Crystal record: YInGa4Al2N8 (Cm)

This crystal was derived from InGa2AlN4 (Pm; itself made from AlN by substitution) by replacing 50% of the In by Y in an ordered pattern.

Method
Structure relaxed by PBEsol in the program VASP. Also run on that structure: the hybrid HSE06 (VASP). Relaxed separately: the machine-learned potential MACE-MPA-0.

Computing times, on virtual CPUs of a shared server
Method | k-points | One run
PBEsol (VASP) | 5×5×5 | not given
r2SCAN (GPAW) | 5×5×5 | 13 min on 8 CPUs
HSE06 (VASP) | 3×3×3 | not given
MACE-MPA-0 | n/a | under 1 s on 1 CPU
One run is the wall time to compute the 16-atom cell from scratch, at fixed geometry with those k-points, plus any analysis of its bands, orbitals and charges, which differs between methods.

Structure
data_YInGa4Al2N8
_symmetry_space_group_name_H-M 'Cm'
_symmetry_Int_Tables_number 8
_cell_length_a 10.525
_cell_length_b 6.504
_cell_length_c 7.756
_cell_angle_alpha 90
_cell_angle_beta 132.07
_cell_angle_gamma 90
loop_
_atom_site_label
_atom_site_fract_x
_atom_site_fract_y
_atom_site_fract_z
N1 0.0931 0 0.8066
N2 0.5829 0 0.7978
N3 0.5397 0 0.1642
N4 0.0427 0 0.1647
N5 0.3679 0.247 0.3679
N6 0.2657 0.2518 0.6695
Al1 0.0798 0.2531 0.6653
Ga1 0.9159 0 0.827
Ga2 0.4102 0 0.8219
Ga3 0.1743 0.2481 0.3443
Y1 0.8284 0 0.1596
In1 0.3316 0 0.1643

Stability
At 0 K, MACE-MPA-0 finds no imaginary vibration at the zone centre. Its PBEsol energy of mixing from InGa2AlN4 and YGa2AlN4 in the Pm structure is +3 meV/atom.

Properties
Band gap (eV): PBEsol gives 1.64, HSE06 gives 2.94
Formation energy (eV/atom): PBEsol gives −0.817, MACE-MPA-0 gives −0.749
Volume per atom (Å³): PBEsol gives 12.32, MACE-MPA-0 gives 12.63
Bulk modulus (GPa): MACE-MPA-0 gives 142
Harmonic-mean electron mass (m_e): PBEsol gives 0.184

In PBEsol the gap is indirect; the valence edge is mainly N p; the conduction edge is mainly N s and Ga s.